Relaxed structures: CdSe

Films of CdSe with (11-20) faces were cut to different thicknesses. Each has the bulk's composition, and bare surfaces. The in-plane lattice was held at the bulk's, and all atoms relaxed.

The (11-20) surface of CdSe (P63mc), 4.3 Å film, relaxed in r2SCAN (VASP):
8
Lattice="7.084 0 0 0 7.5227 0 0 0 15.1479" pbc="T T F"
Se 6.072 1.255 6.284
Se 2.53 6.267 6.284
Cd 3.669 0.891 7.204
Cd 0.127 6.632 7.204
Cd 0.127 2.871 7.944
Cd 3.669 4.652 7.944
Se 2.53 2.506 8.864
Se 6.072 5.017 8.864

The (11-20) surface of CdSe (P63mc), 6.4 Å film, relaxed in r2SCAN (VASP):
12
Lattice="7.084 0 0 0 7.5227 0 0 0 17.2958" pbc="T T F"
Se 6.163 1.429 6.323
Se 2.621 6.094 6.323
Cd 3.721 0.833 6.897
Cd 0.179 6.69 6.897
Se 2.551 2.451 8.648
Cd 6.902 2.488 8.648
Cd 3.36 5.035 8.648
Se 6.093 5.072 8.648
Cd 3.721 0.833 10.399
Cd 0.179 6.69 10.399
Se 6.163 1.429 10.973
Se 2.621 6.094 10.973

The (11-20) surface of CdSe (P63mc), 6.4 Å film, relaxed in PBEsol (GPAW):
12
Lattice="7.0126 0 0 0 7.4401 0 0 0 17.2958" pbc="T T F"
Se 6.099 1.413 6.34
Se 2.593 6.027 6.34
Cd 3.684 0.821 6.938
Cd 0.178 6.619 6.938
Se 2.523 2.443 8.648
Cd 6.837 2.439 8.648
Cd 3.331 5.001 8.648
Se 6.029 4.997 8.648
Cd 3.684 0.821 10.358
Cd 0.178 6.619 10.358
Se 6.099 1.413 10.956
Se 2.593 6.027 10.956

The (11-20) surface of CdSe (P63mc), 8.6 Å film, relaxed in r2SCAN (VASP):
16
Lattice="7.084 0 0 0 7.5227 0 0 0 19.4438" pbc="T T F"
Se 6.172 1.368 6.271
Se 2.63 6.155 6.271
Cd 3.76 0.833 7.014
Cd 0.218 6.69 7.014
Cd 6.971 2.513 8.491
Cd 3.429 5.01 8.491
Se 2.579 2.476 8.696
Se 6.121 5.047 8.696
Se 6.121 1.286 10.748
Se 2.579 6.237 10.748
Cd 3.429 1.249 10.953
Cd 6.971 6.274 10.953
Cd 0.218 2.929 12.43
Cd 3.76 4.594 12.43
Se 2.63 2.393 13.172
Se 6.172 5.129 13.172
